Relaxed structures: BaLaAlS4

In BaLaAlS4, every Ba atom was replaced by Ca or Pb. Each began in the structure of BaLaAlS4, and the atoms and the lattice relaxed within its symmetry.

CaLaAlS4 (P21/m), unstable to distortion according to a learned potential, relaxed in PBEsol (VASP):
{"group": "P2_1/m", "cell": {"a": 6.518, "b": 6.526, "c": 7.789, "beta": 107.52}, "sites": [["Al", "2e", 0.2615, 0.75, 0.2001], ["Ca", "2e", 0.2457, 0.25, 0.4357], ["La", "2e", 0.2808, 0.25, 0.9453], ["S", "2e", 0.0599, 0.75, 0.3825], ["S", "2e", 0.0772, 0.75, 0.9068], ["S", "4f", 0.5, 0.0064, 0.2585]]}

PbLaAlS4 (P21/m), unstable to distortion according to a learned potential, relaxed in PBEsol (VASP):
{"group": "P2_1/m", "cell": {"a": 6.602, "b": 6.501, "c": 8.01, "beta": 107.59}, "sites": [["Al", "2e", 0.2708, 0.75, 0.1965], ["La", "2e", 0.2706, 0.25, 0.9431], ["Pb", "2e", 0.2438, 0.25, 0.4364], ["S", "2e", 0.0728, 0.75, 0.3762], ["S", "2e", 0.0817, 0.75, 0.9123], ["S", "4f", 0.496, 0.5085, 0.7518]]}

PbLaAlS4 (P21/m), held on the lattice of BaLaAlS4, relaxed in r2SCAN (VASP):
{"group": "P2_1/m", "cell": {"a": 6.688, "b": 6.711, "c": 8.551, "beta": 107.88}, "sites": [["Al", "2e", 0.2651, 0.75, 0.192], ["La", "2e", 0.2736, 0.25, 0.9348], ["Pb", "2e", 0.2398, 0.25, 0.3861], ["S", "2e", 0.0708, 0.75, 0.3579], ["S", "2e", 0.0754, 0.75, 0.9208], ["S", "4f", 0.4859, 0.0075, 0.2316]]}

PbLaAlS4 (P21/m), held on the lattice of BaLaAlS4, relaxed in PBEsol (VASP):
{"group": "P2_1/m", "cell": {"a": 6.59, "b": 6.577, "c": 8.46, "beta": 107.99}, "sites": [["Al", "2e", 0.2666, 0.75, 0.1944], ["La", "2e", 0.2758, 0.25, 0.9396], ["Pb", "2e", 0.2397, 0.25, 0.3997], ["S", "2e", 0.0674, 0.75, 0.3623], ["S", "2e", 0.0783, 0.75, 0.9191], ["S", "4f", 0.4949, 0.0101, 0.2382]]}
